Relaxed structures: In2GaAs3

In In2GaAs3, every Ga atom was replaced by B or Al. Each began in the structure of In2GaAs3, and the atoms and the lattice relaxed within its symmetry.

In2AlAs3 (P3m1), held on the lattice of In2GaAs3, relaxed in PBE (VASP):
{"group": "P3m1", "cell": {"a": 4.276, "c": 10.494}, "sites": [["Al", "1b", "1/3", "2/3", 0.5833], ["As", "1a", 0, 0, 0.0012], ["As", "1b", "1/3", "2/3", 0.3469], ["As", "1c", "2/3", "1/3", 0.6532], ["In", "1a", 0, 0, 0.2557], ["In", "1c", "2/3", "1/3", 0.9097]]}
